Relaxed structures: MgGa2

Films of MgGa2 with (110) faces were cut to different thicknesses. Each has the bulk's composition, and bare surfaces. Indices refer to the conventional cell of the ordered crystal (I4/mmm). On the cubic axes of the simpler crystal in which Mg and Ga aren't told apart, (110) is of the type {100}. The in-plane lattice was held at the bulk's, and all atoms relaxed.

MgGa2 (I4/mmm), relaxed in PBEsol (our DFT code):
{"group": "I4/mmm", "cell": {"a": 3.099, "c": 11.514}, "sites": [["Ga", "4e", 0, 0, 0.3272], ["Mg", "2a", 0, 0, 0]]}

MgGa2 (I4/mmm), relaxed in GAM (VASP):
{"group": "I4/mmm", "cell": {"a": 3.042, "c": 12.08}, "sites": [["Ga", "4e", 0, 0, 0.3301], ["Mg", "2a", 0, 0, 0]]}

MgGa2 (I4/mmm), relaxed in r2SCAN+SOC (our DFT code):
{"group": "I4/mmm", "cell": {"a": 3.063, "c": 11.749}, "sites": [["Ga", "4e", 0, 0, 0.3274], ["Mg", "2a", 0, 0, 0]]}

The (110) surface of MgGa2 (I4/mmm), 4.3 Å film, relaxed in r2SCAN (our DFT code):
6
Lattice="6.2599 -0.0515 0 -1.4661 4.0774 0 0 0 15.1444" pbc="T T F"
Ga 1.994 0.717 6.438
Mg -0.733 2.039 6.438
Ga 2.8 3.309 6.438
Mg 0 0 8.707
Ga 3.533 1.27 8.707
Ga 1.261 2.756 8.707

The (110) surface of MgGa2 (I4/mmm), 4.3 Å film, relaxed in PBEsol (our DFT code):
6
Lattice="6.1617 -0.1134 0 -1.483 4.1245 0 0 0 15.1444" pbc="T T F"
Ga 1.959 0.704 6.415
Mg -0.741 2.062 6.444
Ga 2.72 3.307 6.415
Mg 0 0 8.7
Ga 3.461 1.244 8.73
Ga 1.218 2.767 8.73

The (110) surface of MgGa2 (I4/mmm), 4.3 Å film, relaxed in GAM (VASP):
6
Lattice="6.4108 0.0193 0 -1.4555 4.0481 0 0 0 15.1444" pbc="T T F"
Ga 1.998 0.718 6.402
Ga 2.957 3.349 6.402
Mg -0.728 2.024 6.486
Mg 0 0 8.658
Ga 3.685 1.325 8.742
Ga 1.27 2.742 8.742

The (110) surface of MgGa2 (I4/mmm), 4.3 Å film, relaxed in r2SCAN+SOC (our DFT code):
6
Lattice="6.2613 -0.0505 0 -1.4658 4.0766 0 0 0 15.1444" pbc="T T F"
Ga 1.994 0.717 6.438
Mg -0.733 2.038 6.439
Ga 2.802 3.309 6.438
Mg 0 0 8.705
Ga 3.535 1.271 8.707
Ga 1.261 2.755 8.707

The (110) surface of MgGa2 (I4/mmm), 6.4 Å film, relaxed in r2SCAN (our DFT code):
9
Lattice="6.2599 -0.0515 0 -1.4661 4.0774 0 0 0 17.2887" pbc="T T F"
Ga 1.997 0.718 6.45
Mg -0.733 2.039 6.435
Ga 2.797 3.308 6.45
Mg 0 0 8.644
Ga 3.64 1.309 8.644
Ga 1.154 2.717 8.644
Ga 1.997 0.718 10.839
Ga 2.797 3.308 10.839
Mg -0.733 2.039 10.854

The (110) surface of MgGa2 (I4/mmm), 6.4 Å film, relaxed in PBEsol (our DFT code):
9
Lattice="6.1617 -0.1134 0 -1.483 4.1245 0 0 0 17.2887" pbc="T T F"
Ga 1.954 0.702 6.416
Mg -0.741 2.062 6.406
Ga 2.725 3.309 6.416
Mg 0 0 8.644
Ga 3.559 1.28 8.644
Ga 1.119 2.731 8.644
Ga 1.954 0.702 10.873
Mg -0.741 2.062 10.883
Ga 2.725 3.309 10.873

The (110) surface of MgGa2 (I4/mmm), 6.4 Å film, relaxed in GAM (VASP):
9
Lattice="6.4108 0.0193 0 -1.4555 4.0481 0 0 0 17.2887" pbc="T T F"
Ga 1.967 0.707 6.414
Ga 2.988 3.36 6.414
Mg -0.728 2.024 6.485
Mg 0 0 8.644
Ga 3.731 1.341 8.644
Ga 1.224 2.726 8.644
Mg -0.728 2.024 10.804
Ga 1.967 0.707 10.875
Ga 2.988 3.36 10.875

The (110) surface of MgGa2 (I4/mmm), 6.4 Å film, relaxed in r2SCAN+SOC (our DFT code):
9
Lattice="6.2613 -0.0505 0 -1.4658 4.0766 0 0 0 17.2887" pbc="T T F"
Ga 1.998 0.719 6.449
Mg -0.733 2.038 6.435
Ga 2.797 3.308 6.449
Mg 0 0 8.644
Ga 3.64 1.309 8.644
Ga 1.155 2.717 8.644
Ga 1.998 0.719 10.84
Ga 2.797 3.308 10.84
Mg -0.733 2.038 10.854

The (110) surface of MgGa2 (I4/mmm), 8.6 Å film, relaxed in r2SCAN (our DFT code):
12
Lattice="6.2599 -0.0515 0 -1.4661 4.0774 0 0 0 19.4331" pbc="T T F"
Ga 2.012 0.724 6.449
Mg -0.733 2.039 6.412
Ga 2.782 3.302 6.449
Mg 0 0 8.61
Ga 3.635 1.307 8.648
Ga 1.159 2.719 8.648
Ga 1.892 0.68 10.785
Mg -0.733 2.039 10.823
Ga 2.902 3.346 10.785
Mg 0 0 13.021
Ga 3.515 1.264 12.984
Ga 1.279 2.762 12.984

The (110) surface of MgGa2 (I4/mmm), 8.6 Å film, relaxed in PBEsol (our DFT code):
12
Lattice="6.1617 -0.1134 0 -1.483 4.1245 0 0 0 19.4331" pbc="T T F"
Ga 1.96 0.705 6.439
Mg -0.741 2.062 6.394
Ga 2.719 3.306 6.439
Mg 0 0 8.6
Ga 3.558 1.279 8.633
Ga 1.121 2.732 8.633
Ga 1.862 0.67 10.8
Mg -0.741 2.062 10.833
Ga 2.816 3.342 10.8
Mg 0 0 13.039
Ga 3.46 1.244 12.994
Ga 1.219 2.767 12.994

The (110) surface of MgGa2 (I4/mmm), 8.6 Å film, relaxed in GAM (VASP):
12
Lattice="6.4108 0.0193 0 -1.4555 4.0481 0 0 0 19.4331" pbc="T T F"
Ga 1.988 0.715 6.4
Mg -0.728 2.024 6.45
Ga 2.968 3.353 6.4
Mg 0 0 8.631
Ga 3.735 1.343 8.626
Ga 1.22 2.724 8.626
Ga 1.948 0.7 10.807
Mg -0.728 2.024 10.803
Ga 3.007 3.367 10.807
Mg 0 0 12.983
Ga 3.695 1.329 13.033
Ga 1.26 2.739 13.033

The (110) surface of MgGa2 (I4/mmm), 8.6 Å film, relaxed in r2SCAN+SOC (our DFT code):
12
Lattice="6.2613 -0.0505 0 -1.4658 4.0766 0 0 0 19.4331" pbc="T T F"
Mg -0.733 2.038 6.414
Ga 2.011 0.723 6.454
Ga 2.784 3.303 6.454
Mg 0 0 8.61
Ga 3.637 1.308 8.65
Ga 1.159 2.719 8.65
Ga 1.892 0.68 10.783
Mg -0.733 2.038 10.823
Ga 2.904 3.346 10.783
Mg 0 0 13.019
Ga 3.517 1.265 12.979
Ga 1.278 2.761 12.979

The (110) surface of MgGa2 (I4/mmm), 10.7 Å film, relaxed in r2SCAN (our DFT code):
15
Lattice="6.2599 -0.0515 0 -1.4661 4.0774 0 0 0 21.5774" pbc="T T F"
Mg -0.733 2.039 6.449
Ga 1.983 0.713 6.531
Ga 2.811 3.313 6.531
Mg 0 0 8.618
Ga 3.658 1.315 8.661
Ga 1.135 2.711 8.661
Ga 1.89 0.68 10.789
Mg -0.733 2.039 10.789
Ga 2.904 3.346 10.789
Ga 3.658 1.315 12.917
Ga 1.135 2.711 12.917
Mg 0 0 12.959
Ga 1.983 0.713 15.046
Ga 2.811 3.313 15.046
Mg -0.733 2.039 15.129

The (110) surface of MgGa2 (I4/mmm), 10.7 Å film, relaxed in PBEsol (our DFT code):
15
Lattice="6.1617 -0.1134 0 -1.483 4.1245 0 0 0 21.5774" pbc="T T F"
Mg -0.741 2.062 6.41
Ga 1.978 0.711 6.488
Ga 2.701 3.3 6.488
Mg 0 0 8.598
Ga 3.568 1.283 8.699
Ga 1.111 2.728 8.699
Ga 1.846 0.664 10.789
Mg -0.741 2.062 10.789
Ga 2.833 3.347 10.789
Ga 3.568 1.283 12.879
Ga 1.111 2.728 12.879
Mg 0 0 12.98
Ga 1.978 0.711 15.089
Ga 2.701 3.3 15.089
Mg -0.741 2.062 15.167

The (110) surface of MgGa2 (I4/mmm), 10.7 Å film, relaxed in GAM (VASP):
15
Lattice="6.4108 0.0193 0 -1.4555 4.0481 0 0 0 21.5774" pbc="T T F"
Ga 1.958 0.704 6.447
Ga 2.998 3.364 6.447
Mg -0.728 2.024 6.479
Mg 0 0 8.632
Ga 3.746 1.347 8.622
Ga 1.209 2.721 8.622
Ga 1.934 0.696 10.789
Mg -0.728 2.024 10.789
Ga 3.021 3.372 10.789
Mg 0 0 12.946
Ga 3.746 1.347 12.955
Ga 1.209 2.721 12.955
Ga 1.958 0.704 15.13
Mg -0.728 2.024 15.099
Ga 2.998 3.364 15.13

The (110) surface of MgGa2 (I4/mmm), 10.7 Å film, relaxed in r2SCAN+SOC (our DFT code):
15
Lattice="6.2613 -0.0505 0 -1.4658 4.0766 0 0 0 21.5774" pbc="T T F"
Ga 1.983 0.713 6.538
Mg -0.733 2.038 6.453
Ga 2.813 3.313 6.538
Mg 0 0 8.62
Ga 3.66 1.316 8.665
Ga 1.135 2.71 8.665
Ga 1.891 0.68 10.789
Mg -0.733 2.038 10.789
Ga 2.905 3.346 10.789
Ga 3.66 1.316 12.913
Ga 1.135 2.71 12.913
Mg 0 0 12.958
Ga 1.983 0.713 15.04
Ga 2.813 3.313 15.04
Mg -0.733 2.038 15.125
